Relaxed structures: MgPb2SnTe4

One point defect at a time was put into MgPb2SnTe4: Mg vacancy; Mg-on-Pb antisite (site 2 of 2); Li interstitial. The perfect cell has 32 atoms. Its lattice was held, and the atoms relaxed.

A neutral Mg vacancy in MgPb2SnTe4 (P2/m), 32-atom cell, relaxed in r2SCAN:
{"group": "C2/m", "cell": {"a": 15.515, "b": 17.947, "c": 9.012, "beta": 125.05}, "sites": [["Mg", "2d", 0, 0.5, 0.5], ["Mg", "4h", 0, 0.2497, 0.5], ["Pb", "2a", 0, 0, 0], ["Pb", "2b", 0, 0.5, 0], ["Pb", "4g", 0, 0.2458, 0], ["Pb", "8j", 0.2491, 0.1236, 0.9959], ["Sn", "8j", 0.2489, 0.124, 0.5033], ["Te", "4i", 0.2427, 0.5, 0.7358], ["Te", "4i", 0.2441, 0, 0.7371], ["Te", "8j", 0.0034, 0.3777, 0.2779], ["Te", "8j", 0.0049, 0.1307, 0.2634], ["Te", "8j", 0.2382, 0.2498, 0.7309]]}

A neutral Mg vacancy in MgPb2SnTe4 (P2/m), 32-atom cell, relaxed in PBEsol:
{"group": "C2/m", "cell": {"a": 15.312, "b": 17.76, "c": 8.882, "beta": 124.93}, "sites": [["Mg", "2d", 0, 0.5, 0.5], ["Mg", "4h", 0, 0.249, 0.5], ["Pb", "2a", 0, 0, 0], ["Pb", "2b", 0, 0.5, 0], ["Pb", "4g", 0, 0.246, 0], ["Pb", "8j", 0.2488, 0.1239, 0.9957], ["Sn", "8j", 0.2493, 0.1242, 0.5031], ["Te", "4i", 0.2422, 0.5, 0.7358], ["Te", "4i", 0.2434, 0, 0.7366], ["Te", "8j", 0.0035, 0.377, 0.2766], ["Te", "8j", 0.0047, 0.1294, 0.2646], ["Te", "8j", 0.2389, 0.2501, 0.7313]]}

A neutral Mg-on-Pb antisite (site 2 of 2) in MgPb2SnTe4 (P2/m), 32-atom cell, relaxed in r2SCAN:
{"group": "C2/m", "cell": {"a": 15.515, "b": 17.947, "c": 9.012, "beta": 125.05}, "sites": [["Mg", "2b", 0, 0.5, 0], ["Mg", "2c", 0, 0, 0.5], ["Mg", "2d", 0, 0.5, 0.5], ["Mg", "4h", 0, 0.2535, 0.5], ["Pb", "2a", 0, 0, 0], ["Pb", "4g", 0, 0.2506, 0], ["Pb", "8j", 0.2497, 0.1247, 0.9987], ["Sn", "8j", 0.2481, 0.3757, 0.4959], ["Te", "4i", 0.2384, 0.5, 0.2433], ["Te", "4i", 0.239, 0.5, 0.7334], ["Te", "8j", 0.0021, 0.3788, 0.2598], ["Te", "8j", 0.0032, 0.1233, 0.2758], ["Te", "8j", 0.2383, 0.251, 0.7329]]}

A neutral Mg-on-Pb antisite (site 2 of 2) in MgPb2SnTe4 (P2/m), 32-atom cell, relaxed in PBEsol:
{"group": "C2/m", "cell": {"a": 15.312, "b": 17.76, "c": 8.882, "beta": 124.93}, "sites": [["Mg", "2b", 0, 0.5, 0], ["Mg", "2c", 0, 0, 0.5], ["Mg", "2d", 0, 0.5, 0.5], ["Mg", "4h", 0, 0.2553, 0.5], ["Pb", "2a", 0, 0, 0], ["Pb", "4g", 0, 0.2496, 0], ["Pb", "8j", 0.2496, 0.1247, 0.9988], ["Sn", "8j", 0.2489, 0.3756, 0.4968], ["Te", "4i", 0.2401, 0.5, 0.7345], ["Te", "4i", 0.243, 0.5, 0.248], ["Te", "8j", 0.0021, 0.3798, 0.2588], ["Te", "8j", 0.0033, 0.1245, 0.2747], ["Te", "8j", 0.2387, 0.2511, 0.7331]]}

A neutral Li interstitial in MgPb2SnTe4 (P2/m), 32-atom cell, relaxed in r2SCAN:
33
Lattice="-5.1746 0 -7.3787 7.7577 8.9737 0.0011 7.7577 -8.9737 0.0011" pbc="T T T"
Pb 2.508 -4.487 -7.349
Pb 6.41 -2.223 -7.335
Pb -5.132 0.001 -7.347
Pb 2.625 -0.001 -7.346
Pb -1.347 2.223 -7.336
Li 5.256 4.487 -6.414
Te 3.783 -6.715 -5.405
Te 7.761 -4.487 -5.357
Te 3.783 -2.259 -5.405
Te 0.098 0.026 -5.368
Te 7.856 -0.026 -5.366
Te 3.814 2.268 -5.445
Te 3.814 6.705 -5.445
Te 7.831 4.487 -5.35
Mg 1.263 -2.294 -3.668
Mg 9.109 -2.313 -3.747
Sn -2.6 -0.004 -3.746
Sn 5.158 0.004 -3.744
Mg 1.351 2.313 -3.748
Mg 9.021 2.294 -3.667
Sn 5.122 -4.487 -3.614
Sn 5.146 4.487 -3.442
Te 2.508 0.026 -2.05
Te 6.572 -6.748 -1.989
Te 6.572 -2.226 -1.989
Te 10.266 -0.026 -2.049
Te 6.516 2.195 -1.95
Te 2.499 4.487 -1.979
Te 6.516 6.779 -1.95
Te 10.258 4.487 -1.922
Pb 4.034 -1.963 -0.139
Pb 11.791 1.963 -0.138
Pb 7.533 4.487 -0.045

A neutral Li interstitial in MgPb2SnTe4 (P2/m), 32-atom cell, relaxed in PBEsol:
33
Lattice="-5.0956 0 -7.2752 7.656 8.8801 -0.0107 7.656 -8.8801 -0.0107" pbc="T T T"
Pb 2.494 -4.44 -7.272
Pb 6.346 -2.196 -7.26
Pb 2.604 -0.011 -7.257
Pb -5.052 0.011 -7.247
Pb -1.31 2.196 -7.249
Li 5.181 4.44 -6.374
Te 3.787 2.247 -5.384
Te 3.787 6.633 -5.384
Te 3.74 -6.632 -5.338
Te 7.649 -4.44 -5.294
Te 3.74 -2.248 -5.338
Te 0.109 0.028 -5.287
Te 7.765 -0.028 -5.298
Te 7.716 4.44 -5.293
Mg 8.997 -2.295 -3.708
Sn -2.559 0.008 -3.694
Sn 5.097 -0.008 -3.705
Mg 1.341 2.295 -3.697
Sn 5.058 -4.44 -3.574
Mg 1.253 -2.259 -3.618
Mg 8.909 2.259 -3.629
Sn 5.099 4.44 -3.429
Te 6.496 -6.679 -1.977
Te 10.122 -4.44 -1.951
Te 6.496 -2.201 -1.977
Te 2.478 0.029 -2.029
Te 10.134 -0.029 -2.04
Te 6.426 2.154 -1.927
Te 10.114 4.44 -1.913
Te 6.426 6.726 -1.927
Pb 3.978 -1.961 -0.125
Pb 11.634 1.961 -0.136
Pb 7.428 4.44 -0.057
